Relaxed structures: Sr2GaTe4

In Sr2GaTe4, a fraction x of the Ga atoms was replaced by Al. Every composition used one cell of 14 atoms with 2 of these sites, and the atoms and the lattice relaxed.

Sr2GaTe4 (P21/m), relaxed in PBEsol (GPAW):
{"group": "P2_1/m", "cell": {"a": 7.906, "b": 6.462, "c": 9.225, "beta": 106.97}, "sites": [["Ga", "2e", 0.23, 0.25, 0.1814], ["Sr", "2e", 0.24, 0.75, 0.9331], ["Sr", "2e", 0.2465, 0.75, 0.4386], ["Te", "2e", 0.0816, 0.25, 0.8922], ["Te", "2e", 0.0846, 0.25, 0.3987], ["Te", "4f", 0.4932, 0.0093, 0.7489]]}

Sr4AlGaTe8 (Pm), relaxed in PBEsol (GPAW):
{"group": "Pm", "cell": {"a": 7.882, "b": 6.523, "c": 9.217, "beta": 107.09}, "sites": [["Al", "1b", 0.7653, 0.5, 0.8167], ["Ga", "1a", 0.2342, 0, 0.1831], ["Sr", "1a", 0.756, 0, 0.5621], ["Sr", "1a", 0.7573, 0, 0.0663], ["Sr", "1b", 0.2407, 0.5, 0.436], ["Sr", "1b", 0.2454, 0.5, 0.9355], ["Te", "1a", 0.081, 0, 0.8949], ["Te", "1a", 0.0825, 0, 0.3958], ["Te", "1b", 0.9184, 0.5, 0.606], ["Te", "1b", 0.9184, 0.5, 0.1037], ["Te", "2c", 0.493, 0.2416, 0.7466], ["Te", "2c", 0.5074, 0.2601, 0.2534]]}

Sr2AlTe4 (P21/m), relaxed in PBEsol (GPAW):
{"group": "P2_1/m", "cell": {"a": 7.858, "b": 6.538, "c": 9.238, "beta": 107.23}, "sites": [["Al", "2e", 0.2356, 0.25, 0.1841], ["Sr", "2e", 0.239, 0.75, 0.4356], ["Sr", "2e", 0.2471, 0.75, 0.9358], ["Te", "2e", 0.0801, 0.25, 0.3927], ["Te", "2e", 0.0812, 0.25, 0.8975], ["Te", "4f", 0.4922, 0.0086, 0.7451]]}
